Relaxed structures: In15HgP8As8

A second Hg atom was put on In sites at different distances from the first, in Hg-doped In2PAs. All runs used one cell of 32 atoms, in which the atoms and the lattice relaxed.

In15HgP8As8 (P1), relaxed in r2SCAN:
32
Lattice="-5.9756 5.9794 -0.0069 -5.9961 -5.9999 0.0032 3.0018 2.9899 12.0565" pbc="T T T"
In -4.493 -3.038 0.023
In -7.476 0.019 0.005
P -6.004 -4.51 1.482
As -8.977 -1.518 1.53
As -2.983 -1.489 1.516
P -5.973 1.488 1.487
In -10.499 0.049 3.011
In -4.514 0.04 3.031
In -7.451 2.931 3.011
In -1.445 2.944 3.03
P -8.976 1.492 4.466
P -2.984 1.495 4.503
As -5.961 4.475 4.539
As -5.999 -1.486 4.557
In -4.407 -3.001 6.023
Hg -7.679 -0.014 6.037
In -1.573 -0.009 6.027
In -4.402 2.972 6.052
As -5.998 1.452 7.484
As 0.017 1.487 7.512
P -2.983 -1.514 7.555
P -2.986 4.463 7.567
In -4.514 -0.053 9.026
In -7.416 3.02 9.026
In -1.469 3.037 9.041
In -4.496 5.897 9.042
As -2.978 1.474 10.539
P 0.015 4.489 10.547
As -2.968 7.473 10.508
P -5.976 4.473 10.581
In 1.507 3.027 12.034
In -1.478 5.945 12.049

In15HgP8As8 (P1), relaxed in PBEsol:
32
Lattice="-5.9476 5.9514 -0.0069 -5.9703 -5.9742 0.0031 2.989 2.9771 11.9961" pbc="T T T"
In -4.474 -3.025 0.023
In -7.443 0.017 0.006
P -5.978 -4.49 1.473
As -8.936 -1.514 1.527
As -2.97 -1.483 1.512
P -5.945 1.479 1.478
In -4.497 0.04 3.019
In -10.454 0.051 2.997
In -7.415 2.913 2.998
In -1.432 2.929 3.019
P -8.93 1.477 4.447
As -5.98 -1.472 4.547
P -2.97 1.489 4.478
As -5.932 4.453 4.52
In -4.383 -2.988 5.988
Hg -7.65 -0.016 6.005
In -1.572 -0.01 5.997
In -4.376 2.956 6.027
As -5.979 1.436 7.433
P -2.97 -1.509 7.519
As 0.018 1.481 7.47
P -2.966 4.45 7.525
In -4.497 -0.054 8.978
In -7.377 3.007 8.979
In -1.46 3.027 8.994
In -4.477 5.867 8.997
As -2.964 1.467 10.481
P -5.948 4.452 10.53
P 0.016 4.47 10.495
As -2.952 7.44 10.451
In 1.5 3.014 11.974
In -1.471 5.918 11.989

In15HgP8As8 (P1), relaxed in r2SCAN+D3(BJ):
32
Lattice="-5.9494 5.9525 -0.0069 -5.9653 -5.9684 0.0043 2.9853 2.973 12.0006" pbc="T T T"
In -4.472 -3.022 0.024
In -7.441 0.021 0.006
P -5.974 -4.486 1.477
As -8.933 -1.507 1.527
As -2.968 -1.48 1.511
P -5.944 1.483 1.48
In -4.494 0.041 3.017
In -10.449 0.053 2.998
In -7.415 2.92 2.996
In -1.437 2.931 3.018
P -8.934 1.49 4.446
As -5.971 -1.474 4.542
P -2.969 1.489 4.482
As -5.935 4.456 4.52
In -4.385 -2.985 5.994
Hg -7.649 -0.014 6.006
In -1.567 -0.009 6
In -4.382 2.957 6.023
As -5.972 1.444 7.447
P -2.968 -1.507 7.523
As 0.017 1.479 7.477
P -2.974 4.441 7.535
In -4.494 -0.053 8.984
In -7.382 3.006 8.984
In -1.462 3.021 8.999
In -4.48 5.869 9.001
As -2.965 1.466 10.49
P -5.951 4.452 10.534
P 0.012 4.467 10.499
As -2.957 7.437 10.459
In 1.497 3.01 11.978
In -1.474 5.916 11.993

In7HgP4As4 (P1), close pair, relaxed in r2SCAN:
32
Lattice="-5.9536 5.9529 0 -5.9804 -5.9796 -0.0139 3.0041 3.0037 12.1325" pbc="T T T"
In -4.48 -3.034 -0.009
In -7.457 0.016 -0.002
In -4.468 2.943 0.004
P -5.977 -4.489 1.472
As -8.954 -1.512 1.529
As -2.986 -1.498 1.508
P -5.965 1.478 1.492
In -10.482 0.034 3.032
In -4.498 0.037 3.034
In -7.422 2.928 3.035
In -1.439 2.928 3.046
P -8.955 1.483 4.488
P -2.973 1.478 4.497
As -5.989 -1.479 4.571
As -5.932 4.434 4.581
In -4.393 -2.978 6.051
Hg -7.643 0.003 6.072
In -1.564 -0.003 6.054
Hg -4.259 2.974 6.089
As -5.961 1.485 7.5
P -2.979 -1.491 7.591
As 0.009 1.498 7.554
P -2.963 4.476 7.638
In -4.511 -0.028 9.071
In -7.389 3.015 9.073
In -1.448 3.054 9.112
In -4.47 5.908 9.109
As -2.97 1.488 10.589
P -5.949 4.467 10.626
P 0.027 4.495 10.633
As -2.954 7.471 10.595
In 1.515 3.046 12.129

In7HgP4As4 (P1), close pair, relaxed in PBEsol:
32
Lattice="-5.9289 5.9267 -0.0005 -5.9545 -5.9522 -0.0182 2.9961 2.994 12.0671" pbc="T T T"
In -4.46 -3.018 -0.012
In -7.425 0.017 -0.004
In -4.449 2.931 0.005
P -5.951 -4.467 1.459
As -8.916 -1.504 1.523
As -2.972 -1.49 1.502
P -5.939 1.472 1.482
In -10.44 0.04 3.016
In -4.48 0.039 3.02
In -7.385 2.916 3.021
In -1.428 2.914 3.035
P -8.91 1.472 4.465
P -2.967 1.48 4.478
As -5.97 -1.463 4.556
As -5.897 4.407 4.568
In -4.365 -2.963 6.01
Hg -7.609 0.003 6.036
In -1.561 0 6.014
Hg -4.241 2.965 6.058
As -5.934 1.48 7.436
P -2.963 -1.482 7.549
As 0.011 1.493 7.507
P -2.948 4.457 7.585
In -4.493 -0.023 9.012
In -7.349 3.005 9.016
In -1.437 3.049 9.059
In -4.448 5.881 9.055
As -2.955 1.485 10.523
As -2.937 7.44 10.532
P -5.92 4.449 10.566
P 0.031 4.479 10.575
In 1.514 3.037 12.062

In7HgP4As4 (P1), close pair, relaxed in r2SCAN+D3(BJ):
32
Lattice="-5.9295 5.9282 -0.0003 -5.9536 -5.9523 -0.0148 2.992 2.9907 12.063" pbc="T T T"
In -4.46 -3.019 -0.009
In -7.426 0.017 -0.003
In -4.449 2.932 0.004
P -5.951 -4.468 1.463
As -8.916 -1.504 1.522
As -2.973 -1.49 1.5
P -5.939 1.473 1.482
In -10.438 0.036 3.016
In -4.481 0.038 3.018
In -7.388 2.917 3.019
In -1.433 2.916 3.031
As -5.965 -1.468 4.549
P -8.918 1.48 4.461
P -2.96 1.472 4.472
As -5.905 4.413 4.559
In -4.373 -2.963 6.013
Hg -7.613 0.006 6.038
In -1.557 -0.003 6.017
Hg -4.238 2.963 6.056
As -5.935 1.48 7.45
P -2.966 -1.484 7.547
As 0.009 1.492 7.508
P -2.95 4.457 7.594
In -4.491 -0.026 9.014
In -7.357 3.004 9.017
In -1.439 3.041 9.058
In -4.453 5.885 9.055
As -2.958 1.483 10.525
As -2.941 7.439 10.532
P -5.924 4.448 10.564
P 0.028 4.476 10.571
In 1.51 3.033 12.059

In7HgP4As4 (P1), middle pair, relaxed in r2SCAN:
32
Lattice="-5.9468 5.9474 -0.0124 -5.9636 -5.9641 0.0137 2.9804 2.9559 12.1645" pbc="T T T"
In -4.466 -3.022 0.021
In -4.458 2.934 0.008
P -5.96 -4.481 1.508
As -8.92 -1.495 1.538
As -2.964 -1.487 1.537
P -5.952 1.475 1.495
In -4.488 0.049 3.05
In -7.392 2.928 3.046
In -7.4 -3.028 3.059
In -10.443 0.041 3.05
P -8.921 1.49 4.514
P -2.965 1.498 4.514
As -5.952 -1.477 4.607
As -5.944 4.479 4.593
In -4.387 -2.999 6.101
Hg -7.645 -0.028 6.09
Hg -1.69 -0.019 6.09
In -4.378 2.956 6.088
As -5.954 1.434 7.559
As 0.001 1.442 7.558
P -2.964 4.427 7.642
P -2.972 -1.529 7.655
In -4.494 -0.086 9.126
In -7.394 2.981 9.117
In -1.439 2.99 9.116
In -4.485 5.87 9.113
As -2.962 1.452 10.629
As -2.953 7.407 10.616
P -5.949 4.438 10.66
P 0.006 4.446 10.66
In -4.458 2.983 12.153
In 1.497 2.991 12.153

In7HgP4As4 (P1), middle pair, relaxed in PBEsol:
32
Lattice="-5.9332 5.9259 -0.0098 -5.9352 -5.928 0.0042 2.9732 2.9501 12.0951" pbc="T T T"
In -4.445 -3 0.014
In -4.444 2.927 0.007
P -5.934 -4.452 1.492
As -8.887 -1.479 1.531
As -2.952 -1.478 1.533
P -5.933 1.475 1.485
In -7.363 -3.005 3.038
In -10.407 0.058 3.028
In -4.473 0.059 3.031
In -7.362 2.922 3.031
P -8.887 1.489 4.492
P -2.953 1.49 4.494
As -5.937 -1.452 4.59
As -5.936 4.475 4.583
Hg -7.612 -0.01 6.044
Hg -1.678 -0.009 6.047
In -4.355 2.956 6.044
In -4.356 -2.971 6.051
As -5.939 1.436 7.5
As -0.005 1.437 7.503
P -2.952 -1.505 7.601
P -2.951 4.422 7.594
In -4.473 -0.07 9.062
In -7.361 2.99 9.054
In -1.427 2.991 9.057
In -4.472 5.857 9.055
As -2.949 1.46 10.56
P -5.928 4.434 10.598
P 0.006 4.436 10.6
As -2.948 7.387 10.553
In -4.439 2.986 12.08
In 1.495 2.987 12.082

In7HgP4As4 (P1), middle pair, relaxed in r2SCAN+D3(BJ):
32
Lattice="-5.9244 5.922 -0.0124 -5.9317 -5.9293 0.0114 2.9668 2.9409 12.108" pbc="T T T"
In -4.442 -3.002 0.02
In -4.439 2.924 0.008
P -5.93 -4.454 1.5
As -8.877 -1.48 1.532
As -2.949 -1.477 1.532
P -5.926 1.472 1.488
In -7.36 -3.005 3.044
In -10.396 0.05 3.034
In -4.468 0.053 3.034
In -7.357 2.92 3.032
P -8.881 1.491 4.492
P -2.953 1.494 4.492
As -5.925 -1.462 4.589
As -5.922 4.464 4.577
In -4.362 -2.978 6.066
Hg -7.613 -0.019 6.056
Hg -1.685 -0.016 6.057
In -4.358 2.948 6.054
As -5.927 1.43 7.521
As 0.001 1.434 7.521
P -2.956 -1.52 7.62
P -2.952 4.406 7.608
In -4.471 -0.08 9.08
In -7.358 2.973 9.071
In -1.43 2.977 9.072
In -4.467 5.845 9.068
As -2.947 1.448 10.578
P -5.924 4.422 10.611
P 0.004 4.426 10.611
As -2.943 7.374 10.566
In -4.437 2.973 12.094
In 1.491 2.977 12.095

In7HgP4As4 (P1), far pair, relaxed in r2SCAN:
32
Lattice="-5.9918 6.0096 0.006 -5.9902 -6.008 0.0288 2.9603 2.9813 11.9797" pbc="T T T"
Hg -4.5 -3.169 0.033
In -1.51 0.037 0.01
In -4.488 2.98 0.007
P -6.019 -4.508 1.528
As -3.033 -1.499 1.487
P -5.994 1.517 1.495
As -8.982 -1.485 1.554
In -10.525 0.069 3.037
In -4.521 0.05 3.01
In -7.499 2.969 2.991
In -1.473 2.957 3.022
P -8.996 1.526 4.476
P -3.009 1.51 4.499
As -5.998 4.498 4.535
As -6.003 -1.469 4.551
In -4.427 -2.999 5.995
Hg -7.711 -0.023 6
In -1.591 -0.007 6.004
In -4.441 2.978 6.039
P -2.999 -1.518 7.531
As -6.018 1.447 7.47
As -0.001 1.499 7.474
P -3.009 4.487 7.525
In -4.52 -0.061 9.012
In -7.454 3.028 8.996
In -1.508 3.034 9.002
In -4.533 5.916 8.998
As -2.985 1.47 10.511
P -6.005 4.488 10.512
P -0.022 4.502 10.497
As -3.02 7.508 10.466
In -4.512 3.013 11.986

In7HgP4As4 (P1), far pair, relaxed in PBEsol:
32
Lattice="-5.9641 5.9845 0.0071 -5.9624 -5.9828 0.0295 2.9444 2.969 11.9095" pbc="T T T"
Hg -4.481 -3.153 0.03
In -1.503 0.035 0.015
In -4.468 2.967 0.008
P -5.985 -4.484 1.512
As -3.028 -1.502 1.474
P -5.967 1.51 1.485
As -8.94 -1.478 1.55
In -10.48 0.072 3.023
In -4.501 0.051 2.993
In -1.459 2.941 3.005
In -7.465 2.955 2.973
As -5.983 -1.454 4.535
P -8.949 1.514 4.456
P -2.995 1.506 4.47
As -5.971 4.478 4.512
In -4.402 -2.985 5.957
Hg -7.676 -0.023 5.967
In -1.591 -0.007 5.971
In -4.417 2.965 6.008
As -5.999 1.433 7.417
As -0.002 1.495 7.428
P -2.987 -1.511 7.492
P -2.993 4.475 7.478
In -7.414 3.017 8.943
In -4.518 5.886 8.947
In -4.503 -0.06 8.961
In -1.504 3.025 8.95
P -0.023 4.483 10.438
As -3.009 7.479 10.403
As -2.965 1.458 10.455
P -5.986 4.474 10.46
In -4.494 3 11.914

In7HgP4As4 (P1), far pair, relaxed in r2SCAN+D3(BJ):
32
Lattice="-5.962 5.9763 0.0043 -5.9582 -5.9726 0.029 2.9458 2.9616 11.9358" pbc="T T T"
Hg -4.477 -3.151 0.032
In -1.503 0.037 0.007
In -4.465 2.965 0.006
P -5.989 -4.482 1.523
As -8.935 -1.474 1.549
As -3.018 -1.492 1.482
P -5.963 1.509 1.488
In -10.472 0.07 3.025
In -4.497 0.051 2.998
In -1.464 2.941 3.011
In -7.458 2.955 2.977
As -5.971 -1.457 4.537
P -8.949 1.52 4.457
P -2.992 1.502 4.481
As -5.965 4.472 4.519
In -4.402 -2.981 5.974
Hg -7.677 -0.023 5.975
In -1.583 -0.007 5.982
In -4.417 2.96 6.015
As -5.989 1.434 7.439
As 0.001 1.489 7.446
P -2.982 -1.51 7.505
P -2.993 4.46 7.499
In -4.497 -0.061 8.978
In -7.414 3.009 8.96
In -1.499 3.015 8.969
In -4.512 5.881 8.964
As -3.004 7.464 10.426
As -2.966 1.457 10.473
P -5.974 4.46 10.473
P -0.021 4.474 10.458
In -4.488 2.993 11.941
